Relaxed structures: Ge7Si5

One point defect at a time was put into Ge7Si5: Si vacancy (site 4 of 5); Ge vacancy (site 5 of 7). The perfect cell has 48 atoms. Its lattice was held, and the atoms relaxed.

Ge7Si5 (P3m1), relaxed in r2SCAN (VASP):
{"group": "P3m1", "cell": {"a": 3.937, "c": 19.281}, "sites": [["Ge", "1a", 0, 0, 0.5011], ["Ge", "1b", "1/3", "2/3", 0.1643], ["Ge", "1b", "1/3", "2/3", 0.6663], ["Ge", "1b", "1/3", "2/3", 0.7936], ["Ge", "1c", "2/3", "1/3", 0.3296], ["Ge", "1c", "2/3", "1/3", 0.457], ["Ge", "1c", "2/3", "1/3", 0.8377], ["Si", "1a", 0, 0, 0.001], ["Si", "1a", 0, 0, 0.1229], ["Si", "1a", 0, 0, 0.6254], ["Si", "1b", "1/3", "2/3", 0.2888], ["Si", "1c", "2/3", "1/3", 0.9623]]}

Ge7Si5 (P3m1), relaxed in PBEsol (GPAW):
{"group": "P3m1", "cell": {"a": 3.945, "c": 19.316}, "sites": [["Ge", "1a", 0, 0, 0.4989], ["Ge", "1b", "1/3", "2/3", 0.2062], ["Ge", "1b", "1/3", "2/3", 0.3336], ["Ge", "1b", "1/3", "2/3", 0.836], ["Ge", "1c", "2/3", "1/3", 0.1621], ["Ge", "1c", "2/3", "1/3", 0.5431], ["Ge", "1c", "2/3", "1/3", 0.6704], ["Si", "1a", 0, 0, 0.3745], ["Si", "1a", 0, 0, 0.8773], ["Si", "1a", 0, 0, 0.9991], ["Si", "1b", "1/3", "2/3", 0.7113], ["Si", "1c", "2/3", "1/3", 0.0374]]}

A neutral Si vacancy (site 4 of 5) in Ge7Si5 (P3m1), 48-atom cell, relaxed in r2SCAN (VASP):
{"group": "P3m1", "cell": {"a": 7.874, "c": 19.281}, "sites": [["Ge", "1a", 0, 0, 0.1817], ["Ge", "1a", 0, 0, 0.6659], ["Ge", "1a", 0, 0, 0.7938], ["Ge", "1b", "1/3", "2/3", 0.4968], ["Ge", "1c", "2/3", "1/3", 0.3283], ["Ge", "1c", "2/3", "1/3", 0.4557], ["Ge", "1c", "2/3", "1/3", 0.8405], ["Ge", "3d", 0.1618, 0.3236, 0.3234], ["Ge", "3d", 0.1649, 0.3298, 0.4522], ["Ge", "3d", 0.1665, 0.333, 0.8382], ["Ge", "3d", 0.3324, 0.1662, 0.4994], ["Ge", "3d", 0.5001, 0.0002, 0.6657], ["Ge", "3d", 0.5004, 0.0009, 0.7943], ["Ge", "3d", 0.5008, 0.0016, 0.1637], ["Si", "1b", "1/3", "2/3", 0.0017], ["Si", "1b", "1/3", "2/3", 0.1237], ["Si", "1b", "1/3", "2/3", 0.6237], ["Si", "1c", "2/3", "1/3", 0.9675], ["Si", "3d", 0.1665, 0.333, 0.9634], ["Si", "3d", 0.3252, 0.1626, 0.1275], ["Si", "3d", 0.3288, 0.1644, 0.0041], ["Si", "3d", 0.3328, 0.1664, 0.6245], ["Si", "3d", 0.5001, 0.0002, 0.2876]]}

A neutral Si vacancy (site 4 of 5) in Ge7Si5 (P3m1), 48-atom cell, relaxed in PBEsol (GPAW):
{"group": "P3m1", "cell": {"a": 7.89, "c": 19.316}, "sites": [["Ge", "1a", 0, 0, 0.1865], ["Ge", "1a", 0, 0, 0.6657], ["Ge", "1a", 0, 0, 0.7937], ["Ge", "1b", "1/3", "2/3", 0.4932], ["Ge", "1c", "2/3", "1/3", 0.3265], ["Ge", "1c", "2/3", "1/3", 0.4543], ["Ge", "1c", "2/3", "1/3", 0.8417], ["Ge", "3d", 0.0007, 0.5003, 0.6652], ["Ge", "3d", 0.151, 0.302, 0.3197], ["Ge", "3d", 0.1638, 0.3277, 0.4495], ["Ge", "3d", 0.1665, 0.333, 0.8389], ["Ge", "3d", 0.332, 0.166, 0.4986], ["Ge", "3d", 0.5005, 0.001, 0.7942], ["Ge", "3d", 0.5008, 0.0016, 0.1652], ["Si", "1b", "1/3", "2/3", 0.0027], ["Si", "1b", "1/3", "2/3", 0.1247], ["Si", "1b", "1/3", "2/3", 0.6211], ["Si", "1c", "2/3", "1/3", 0.9694], ["Si", "3d", 0.0043, 0.5021, 0.2896], ["Si", "3d", 0.1665, 0.333, 0.9645], ["Si", "3d", 0.3238, 0.1619, 0.1293], ["Si", "3d", 0.328, 0.164, 0.0056], ["Si", "3d", 0.3328, 0.1664, 0.6238]]}

A neutral Ge vacancy (site 5 of 7) in Ge7Si5 (P3m1), 48-atom cell, relaxed in r2SCAN (VASP):
{"group": "P3m1", "cell": {"a": 7.874, "c": 19.281}, "sites": [["Ge", "1a", 0, 0, 0.4991], ["Ge", "1b", "1/3", "2/3", 0.3382], ["Ge", "1b", "1/3", "2/3", 0.837], ["Ge", "1c", "2/3", "1/3", 0.1658], ["Ge", "1c", "2/3", "1/3", 0.6595], ["Ge", "1c", "2/3", "1/3", 0.7898], ["Ge", "3d", 0.0342, 0.5171, 0.4941], ["Ge", "3d", 0.1667, 0.3334, 0.7929], ["Ge", "3d", 0.167, 0.334, 0.6647], ["Ge", "3d", 0.1684, 0.3369, 0.167], ["Ge", "3d", 0.3334, 0.1667, 0.3319], ["Ge", "3d", 0.3346, 0.1673, 0.8368], ["Ge", "3d", 0.3379, 0.1689, 0.4592], ["Si", "1a", 0, 0, 0.0026], ["Si", "1a", 0, 0, 0.127], ["Si", "1a", 0, 0, 0.624], ["Si", "1b", "1/3", "2/3", 0.9623], ["Si", "1c", "2/3", "1/3", 0.2904], ["Si", "3d", 0.0006, 0.5003, 0.0015], ["Si", "3d", 0.0049, 0.5025, 0.6206], ["Si", "3d", 0.1677, 0.3354, 0.2936], ["Si", "3d", 0.3334, 0.1667, 0.9627], ["Si", "3d", 0.5, 0.0001, 0.1243]]}

A neutral Ge vacancy (site 5 of 7) in Ge7Si5 (P3m1), 48-atom cell, relaxed in PBEsol (GPAW):
{"group": "P3m1", "cell": {"a": 7.89, "c": 19.316}, "sites": [["Ge", "1a", 0, 0, 0.3433], ["Ge", "1a", 0, 0, 0.8373], ["Ge", "1b", "1/3", "2/3", 0.1663], ["Ge", "1b", "1/3", "2/3", 0.6565], ["Ge", "1b", "1/3", "2/3", 0.7876], ["Ge", "1c", "2/3", "1/3", 0.4977], ["Ge", "3d", 0.002, 0.501, 0.8366], ["Ge", "3d", 0.0093, 0.5047, 0.4611], ["Ge", "3d", 0.1395, 0.279, 0.4912], ["Ge", "3d", 0.3294, 0.1647, 0.1681], ["Ge", "3d", 0.3321, 0.166, 0.6637], ["Ge", "3d", 0.3331, 0.1665, 0.792], ["Ge", "3d", 0.5001, 0.0002, 0.3331], ["Si", "1a", 0, 0, 0.9629], ["Si", "1b", "1/3", "2/3", 0.2913], ["Si", "1c", "2/3", "1/3", 0.0033], ["Si", "1c", "2/3", "1/3", 0.1278], ["Si", "1c", "2/3", "1/3", 0.6228], ["Si", "3d", 0, 0.5, 0.963], ["Si", "3d", 0.1636, 0.3271, 0.6182], ["Si", "3d", 0.1664, 0.3328, 0.0019], ["Si", "3d", 0.1666, 0.3332, 0.1248], ["Si", "3d", 0.3294, 0.1647, 0.295]]}
